Relaxed structures: La2Pt3GaSi4

In La2Pt3GaSi4, one La atom in 6 was replaced by Sr, Ba or Lu. All runs used one cell of 30 atoms, in which the atoms and the lattice relaxed.

La2Pt3GaSi4 (C222), relaxed in r2SCAN:
{"group": "C222", "cell": {"a": 6.066, "b": 6.07, "c": 9.994}, "sites": [["Ga", "2b", 0, 0.5, 0], ["La", "4k", 0.25, 0.25, 0.7462], ["Pt", "2a", 0, 0, 0], ["Pt", "4k", 0.25, 0.25, 0.3822], ["Si", "2c", 0, 0.5, 0.5], ["Si", "2d", 0, 0, 0.5], ["Si", "4k", 0.25, 0.25, 0.1376]]}

La2Pt3GaSi4 (C222), relaxed in PBEsol:
{"group": "C222", "cell": {"a": 6.025, "b": 6.029, "c": 9.917}, "sites": [["Ga", "2b", 0, 0.5, 0], ["La", "4k", 0.25, 0.25, 0.7462], ["Pt", "2a", 0, 0, 0], ["Pt", "4k", 0.25, 0.25, 0.3817], ["Si", "2c", 0, 0.5, 0.5], ["Si", "2d", 0, 0, 0.5], ["Si", "4k", 0.25, 0.25, 0.138]]}

La2Pt3GaSi4 (C222), relaxed in HSE06:
{"group": "C222", "cell": {"a": 6.03, "b": 6.043, "c": 10.01}, "sites": [["Ga", "2b", 0, 0.5, 0], ["La", "4k", 0.25, 0.25, 0.7446], ["Pt", "2a", 0, 0, 0], ["Pt", "4k", 0.25, 0.25, 0.3827], ["Si", "2c", 0, 0.5, 0.5], ["Si", "2d", 0, 0, 0.5], ["Si", "4k", 0.25, 0.25, 0.1395]]}

Sr substituting for La in La2Pt3GaSi4 (C222), 1 in 6, relaxed in r2SCAN:
30
Lattice="4.295 4.2866 0 -8.5783 4.2749 0 0 0 10.0227" pbc="T T T"
Ga -2.143 2.135 0
Ga 2.147 2.148 0
Ga -2.14 6.422 0
Si -6.43 4.274 1.379
Si -2.144 4.283 1.379
Si 2.149 4.285 1.379
Sr 0.002 2.141 2.535
La -4.293 6.428 2.552
La 0.014 6.416 2.552
Pt -6.426 4.271 3.831
Pt -2.148 4.287 3.831
Pt 2.149 4.285 3.838
Si 0.006 0.006 5.011
Si -2.142 2.142 5.011
Si -4.287 4.279 5.016
Si -0.002 4.277 5.011
Si -6.432 6.415 5.011
Si -2.14 6.422 5.019
Pt -4.291 2.138 6.196
Pt 0.002 2.141 6.208
Pt -4.283 6.42 6.196
La -6.435 4.28 7.48
La -2.14 4.278 7.48
La 2.149 4.285 7.473
Si -4.286 2.143 8.639
Si 0.002 2.141 8.648
Si -4.288 6.414 8.639
Pt -4.287 4.279 10.018
Pt -0.004 4.297 10.004
Pt -4.275 8.548 10.004

Sr substituting for La in La2Pt3GaSi4 (C222), 1 in 6, relaxed in PBEsol:
30
Lattice="4.2668 4.2607 0 -8.5226 4.2498 0 0 0 9.9419" pbc="T T T"
Ga -2.126 6.384 0
Si -6.39 4.25 1.372
Si -2.129 4.257 1.372
Si 2.135 4.259 1.373
Sr 0.002 2.129 2.511
La -4.263 6.387 2.527
La 0.011 6.38 2.527
Pt -6.386 4.247 3.795
Pt -2.133 4.26 3.795
Pt 2.135 4.259 3.802
Si 0.005 0.004 4.973
Si -2.13 2.129 4.972
Si -4.259 4.253 4.975
Si -0.001 4.253 4.973
Si -6.389 6.378 4.972
Si -2.126 6.384 4.978
Pt -4.264 2.126 6.15
Pt 0.002 2.129 6.162
Pt -4.255 6.381 6.15
La -6.393 4.255 7.421
La -2.126 4.252 7.421
La 2.135 4.259 7.415
Si -4.26 2.132 8.564
Si 0.002 2.129 8.577
Si -4.259 6.375 8.564
Ga -2.133 2.123 9.941
Ga 2.137 2.134 9.941
Pt -4.259 4.253 9.938
Pt 0 4.273 9.925
Pt -4.252 8.495 9.925

Sr substituting for La in La2Pt3GaSi4 (C222), 1 in 6, relaxed in HSE06:
30
Lattice="4.2729 4.261 0 -8.5395 4.2546 0 0 0 10.0459" pbc="T T T"
Si -6.4 4.25 1.403
Si -2.138 4.263 1.403
Si 2.138 4.26 1.399
Sr 0.001 2.129 2.552
La -4.276 6.395 2.577
La 0.012 6.379 2.577
Pt -6.397 4.25 3.846
Pt -2.141 4.263 3.846
Pt 2.138 4.26 3.85
Si 0.005 0.004 5.023
Si -2.134 2.13 5.026
Si -4.269 4.257 5.029
Si -0.003 4.254 5.023
Si -6.403 6.384 5.026
Si -2.132 6.387 5.032
Pt 0.001 2.129 6.218
Pt -4.265 6.386 6.206
Pt 0 6.389 6.206
La -6.407 4.26 7.481
La -2.131 4.254 7.481
La 2.138 4.26 7.476
Si -4.268 2.134 8.637
Si 0.001 2.129 8.649
Si -4.27 6.38 8.637
Ga -2.136 2.126 10.042
Ga 2.138 2.133 10.042
Pt -4.269 4.257 10.043
Pt -0.012 4.273 10.026
Ga -2.132 6.387 10.044
Pt -4.252 8.501 10.026

Ba substituting for La in La2Pt3GaSi4 (C222), 1 in 6, relaxed in r2SCAN:
30
Lattice="4.3184 4.3109 0 -8.6259 4.3 0 0 0 10.0199" pbc="T T T"
Si 2.161 4.309 1.339
Si -6.435 4.277 1.377
Si -2.187 4.331 1.377
Ba 0.002 2.154 2.502
La 0.013 6.449 2.561
La -4.316 6.47 2.561
Pt -6.447 4.282 3.847
Pt -2.175 4.325 3.847
Pt 2.161 4.309 3.86
Si -2.166 2.159 5.024
Si -4.311 4.304 5.026
Si -0.006 4.315 5.026
Si -6.457 6.449 5.024
Si -2.152 6.459 5.028
Si -4.298 8.603 5.026
Pt -4.319 2.155 6.195
Pt 0.002 2.154 6.209
Pt -4.303 6.452 6.195
La -6.477 4.31 7.473
La -2.145 4.298 7.473
La 2.161 4.309 7.479
Si -4.326 2.179 8.623
Si -4.296 6.428 8.623
Si 0.002 2.154 8.673
Ga -2.201 2.168 10.008
Pt -4.311 4.304 10.011
Pt -0.026 4.388 9.975
Ga -6.421 6.439 10.008
Ga -2.152 6.459 10.016
Pt -4.278 8.53 9.975

Ba substituting for La in La2Pt3GaSi4 (C222), 1 in 6, relaxed in PBEsol:
30
Lattice="4.2872 4.2827 0 -8.5652 4.2734 0 0 0 9.9343" pbc="T T T"
Si 2.145 4.281 1.341
Si -6.397 4.253 1.37
Si -2.165 4.3 1.37
Ba 0.002 2.14 2.481
La -4.284 6.424 2.534
La 0.009 6.411 2.534
Pt -6.404 4.258 3.808
Pt -2.158 4.295 3.808
Pt 2.145 4.281 3.815
Si -2.148 2.144 4.979
Si -4.281 4.276 4.982
Si -0.004 4.285 4.981
Si -6.414 6.409 4.979
Si -2.137 6.418 4.983
Si -4.271 8.551 4.981
Pt -4.288 2.14 6.145
Pt -4.274 6.413 6.145
Pt 0.002 2.14 6.162
La -6.43 4.282 7.411
La -2.132 4.271 7.411
La 2.145 4.281 7.416
Si -4.294 2.164 8.547
Si -4.268 6.389 8.547
Si 0.002 2.14 8.595
Ga -2.182 2.151 9.924
Pt -4.281 4.276 9.927
Pt -0.021 4.346 9.894
Ga -6.38 6.402 9.924
Ga -2.137 6.418 9.931
Pt -4.254 8.489 9.894

Ba substituting for La in La2Pt3GaSi4 (C222), 1 in 6, relaxed in HSE06:
30
Lattice="4.2956 4.2852 0 -8.5784 4.2724 0 0 0 10.0472" pbc="T T T"
Si -6.402 4.251 1.403
Si -2.172 4.303 1.403
Si 2.15 4.283 1.369
Ba 0.002 2.14 2.526
La -4.291 6.429 2.583
La 0.013 6.409 2.583
Pt -6.41 4.255 3.861
Pt -2.164 4.298 3.861
Pt 2.15 4.283 3.872
Si -2.153 2.145 5.037
Si -4.287 4.277 5.041
Si -0.005 4.29 5.037
Si -6.421 6.409 5.037
Si -2.139 6.419 5.043
Si -4.273 8.549 5.037
Pt -4.295 2.141 6.209
Pt 0.002 2.14 6.219
Pt -4.279 6.412 6.209
La -6.44 4.282 7.476
La -2.134 4.271 7.476
La 2.15 4.283 7.479
Si -4.299 2.161 8.629
Si -4.275 6.392 8.629
Si 0.002 2.14 8.672
Ga -2.181 2.152 10.036
Pt -4.287 4.277 10.04
Pt -0.029 4.351 10.002
Ga -6.393 6.402 10.036
Ga -2.139 6.419 10.044
Pt -4.249 8.487 10.002

Lu substituting for La in La2Pt3GaSi4 (C222), 1 in 6, relaxed in r2SCAN:
30
Lattice="4.2699 4.2639 0 -8.5274 4.2515 0 0 0 9.9901" pbc="T T T"
Ga -2.071 2.114 0.015
Ga 2.076 2.146 0.015
Pt -4.262 4.256 0.002
Ga -2.127 6.388 0.008
Pt -0.008 0.113 0.05
Pt 0.012 4.147 0.05
Si -2.097 4.228 1.382
Si -6.427 4.283 1.382
Si 2.137 4.262 1.397
La -4.266 2.13 2.519
La -4.258 6.381 2.519
Lu 0.002 2.13 2.593
Pt -2.106 4.232 3.798
Pt -6.417 4.279 3.798
Pt 2.137 4.262 3.786
Si -0.009 0.02 4.97
Si -2.116 2.117 4.977
Si 2.12 2.143 4.977
Si 0.014 4.24 4.97
Si -4.262 4.256 4.979
Si -2.127 6.388 4.978
Pt 0.002 2.13 6.168
Pt -4.263 6.393 6.168
Pt 0.009 6.382 6.168
La -6.384 4.248 7.459
La -2.139 4.263 7.459
La 2.137 4.262 7.454
Si 0.002 2.13 8.569
Si -4.281 6.414 8.635
Si 0.028 6.361 8.635

Lu substituting for La in La2Pt3GaSi4 (C222), 1 in 6, relaxed in PBEsol:
30
Lattice="4.243 4.236 0 -8.4754 4.2254 0 0 0 9.9177" pbc="T T T"
Pt -0.01 0.089 0.043
Ga -2.069 2.101 0.012
Ga 2.073 2.131 0.012
Pt 0.013 4.144 0.043
Pt -4.236 4.229 0.002
Ga -2.114 6.347 0.007
Si -2.09 4.205 1.374
Si 2.123 4.234 1.388
Si -6.382 4.253 1.374
La -4.24 2.116 2.503
La -4.232 6.342 2.503
Lu 0.002 2.116 2.563
Pt -2.096 4.208 3.767
Pt 2.123 4.234 3.758
Pt -6.376 4.25 3.767
Si -0.008 0.015 4.938
Si -2.108 2.105 4.945
Si 2.111 2.127 4.945
Si -4.236 4.229 4.943
Si 0.011 4.217 4.938
Si -2.114 6.347 4.943
Pt 0.002 2.116 6.127
Pt 0.007 6.344 6.132
Pt -4.235 6.35 6.132
La -6.347 4.224 7.405
La -2.125 4.234 7.405
La 2.123 4.234 7.399
Si 0.002 2.116 8.51
Si 0.023 6.322 8.566
Si -4.252 6.372 8.566

Lu substituting for La in La2Pt3GaSi4 (C222), 1 in 6, relaxed in HSE06:
30
Lattice="4.252 4.2453 0 -8.484 4.2253 0 0 0 10.0124" pbc="T T T"
Pt -0.006 0.093 0.043
Ga -2.08 2.106 0.01
Ga 2.086 2.133 0.01
Pt 0.012 4.145 0.043
Pt -4.239 4.232 0.002
Ga -2.113 6.355 0.007
Si -2.088 4.212 1.403
Si 2.129 4.242 1.414
Si -6.389 4.252 1.403
La -4.243 2.117 2.547
La -4.234 6.347 2.547
Lu 0.003 2.119 2.599
Pt -2.094 4.21 3.813
Pt 2.129 4.242 3.801
Pt -6.383 4.254 3.813
Si -0.009 0.019 4.986
Si -2.105 2.105 4.995
Si 2.112 2.133 4.995
Si -4.239 4.232 4.991
Si 0.016 4.22 4.986
Si -2.113 6.355 4.989
Pt 0.003 2.119 6.185
Pt -4.237 6.358 6.176
Pt 0.012 6.351 6.176
La -6.354 4.226 7.458
La -2.124 4.238 7.458
La 2.129 4.242 7.458
Si 0.003 2.119 8.584
Si 0.026 6.336 8.628
Si -4.251 6.373 8.628
